Relaxed structures: In2GaN3

One point defect at a time was put into In2GaN3: N vacancy (site 3 of 6); In vacancy (site 3 of 4); Ga interstitial. The perfect cell has 36 atoms. Its lattice was held, and the atoms relaxed.

A neutral N vacancy (site 3 of 6) in In2GaN3 (P3m1), 36-atom cell, relaxed in PBE (VASP):
{"group": "P31m", "cell": {"a": 5.995, "c": 16.941}, "sites": [["Ga", "3c", 0, 0.6341, 0.6709], ["Ga", "3c", 0, 0.6665, 0.9982], ["In", "1a", 0, 0, 0.1582], ["In", "1a", 0, 0, 0.5285], ["In", "1a", 0, 0, 0.8322], ["In", "2b", "1/3", "2/3", 0.1609], ["In", "2b", "1/3", "2/3", 0.5039], ["In", "2b", "1/3", "2/3", 0.834], ["In", "3c", 0, 0.6718, 0.3357], ["N", "1a", 0, 0, 0.2858], ["N", "1a", 0, 0, 0.9622], ["N", "2b", "1/3", "2/3", 0.2899], ["N", "2b", "1/3", "2/3", 0.6355], ["N", "2b", "1/3", "2/3", 0.9628], ["N", "3c", 0, 0.6651, 0.113], ["N", "3c", 0, 0.6661, 0.7843], ["N", "3c", 0, 0.6788, 0.4648]]}

A neutral In vacancy (site 3 of 4) in In2GaN3 (P3m1), 36-atom cell, spin-polarized, relaxed in PBE (VASP):
{"group": "P31m", "cell": {"a": 5.995, "c": 16.941}, "sites": [["Ga", "1a", 0, 0, 0.6717], ["Ga", "1a", 0, 0, 0.9967], ["Ga", "2b", "1/3", "2/3", 0.6736], ["Ga", "2b", "1/3", "2/3", 0.9968], ["In", "2b", "1/3", "2/3", 0.3361], ["In", "3c", 0, 0.3319, 0.1576], ["In", "3c", 0, 0.3325, 0.8333], ["In", "3c", 0, 0.3385, 0.5095], ["N", "1a", 0, 0, 0.1115], ["N", "1a", 0, 0, 0.4792], ["N", "1a", 0, 0, 0.7871], ["N", "2b", "1/3", "2/3", 0.1114], ["N", "2b", "1/3", "2/3", 0.4629], ["N", "2b", "1/3", "2/3", 0.7885], ["N", "3c", 0, 0.3331, 0.9629], ["N", "3c", 0, 0.336, 0.6401], ["N", "3c", 0, 0.3552, 0.2836]]}

A neutral Ga interstitial in In2GaN3 (P3m1), 36-atom cell, spin-polarized, relaxed in PBE (VASP):
37
Lattice="0 5.9955 0 -5.1922 -2.9977 0 0 0 16.9408" pbc="T T T"
Ga -4.066 2.347 0.051
Ga -4.828 -0.935 0.177
Ga -1.604 4.648 0.177
N -3.547 2.048 1.932
N -5.126 -0.94 2.086
N -1.75 4.909 2.086
In -1.746 1.008 2.574
In -5.173 1.022 2.894
In -3.472 3.969 2.894
N -1.769 1.021 4.78
N -3.488 -1.993 5.024
N -0.018 4.017 5.024
In -1.757 -0.927 5.675
In -3.439 1.985 5.711
In -0.075 1.985 5.675
N -1.758 -0.941 7.835
N -0.064 1.993 7.835
N -3.456 1.995 7.861
In -3.489 -1.976 8.526
In -0.033 4.009 8.526
In -1.756 1.014 8.694
N -3.488 -1.976 10.704
N -0.033 4.009 10.704
N -1.762 1.017 10.898
Ga -5.123 -0.93 11.298
Ga -3.6 2.078 11.293
Ga -1.756 4.901 11.298
N -5.116 -0.942 13.233
N -3.614 2.087 13.225
N -1.742 4.901 13.233
In -1.762 1.017 13.484
In -3.47 -1.969 14.142
In -0.03 3.99 14.142
Ga -2.111 1.219 16.028
N -3.276 -1.794 16.321
N -0.085 3.734 16.321
N -0.62 0.358 16.707
